Orthorhombic Rb2MgO2 from first principles

This crystal was derived from K2ZnO2 (Ibam) by replacing K by Rb, then replacing Zn by Mg.

How was it computed?
We optimised the atoms and lattice with plane-wave r2SCAN, keeping the symmetry. For comparison we relaxed it with the hybrid HSE06 and PBEsol.

Computing times, on virtual CPUs of a shared AMD EPYC server
Method | k-points | One run
r2SCAN | 6×6×6 | 59 s on 1 CPU
PBEsol | 6×6×6 | 37 s on 1 CPU
r2SCANh | 4×4×4 | 59 s on 2 CPUs
HSE06 | 4×4×4 | 38 s on 2 CPUs
One run is the wall time to compute the 10-atom cell from scratch, at fixed geometry with those k-points, plus any analysis of its bands, orbitals and charges, which differs between methods. Semilocal runs correct the energies, forces and stresses of r2SCANh and HSE06 for a coarse k-mesh, and a single run's time leaves them out.

The HSE06 k-mesh is coarse, which can put its gap about 0.05 eV off.

Where are the atoms?
The crystal is orthorhombic (Ibam). Its primitive cell in fractional coordinates:
a, b, c = 6.893, 6.893, 6.893 Å; α, β, γ = 125.7°, 74.58°, 133.03°
O 0.5908 0.6694 0.2602
O 0.4092 0.3306 0.7398
O 0.9092 0.1694 0.0786
O 0.0908 0.8306 0.9214
Rb 0.8449 0.6396 0.4845
Rb 0.1551 0.3604 0.5155
Rb 0.6551 0.1396 0.7946
Rb 0.3449 0.8604 0.2054
Mg 0.75 0.75 0
Mg 0.25 0.25 0

What does the calculation predict?
Band gap (eV): r2SCAN gives 3.18, HSE06 gives 3.91, PBEsol gives 2.51
Formation energy (eV/atom): r2SCAN gives −1.829, HSE06 gives −1.640, PBEsol gives −1.685
Volume per atom (Å³): r2SCAN gives 18.95, HSE06 gives 19.16, PBEsol gives 18.68
Mean static permittivity: r2SCAN gives 11.7, PBEsol gives 14.5
Bulk modulus (GPa): HSE06 gives 39, PBEsol gives 42
Harmonic-mean electron mass (m_e): r2SCAN gives 0.357, HSE06 gives 0.354, PBEsol gives 0.332

In r2SCAN the gap is indirect; the valence edge is mainly O p; the conduction edge is mainly Rb s.

What is known of its stability?
At 0 K, r2SCAN finds no imaginary vibration at the zone centre.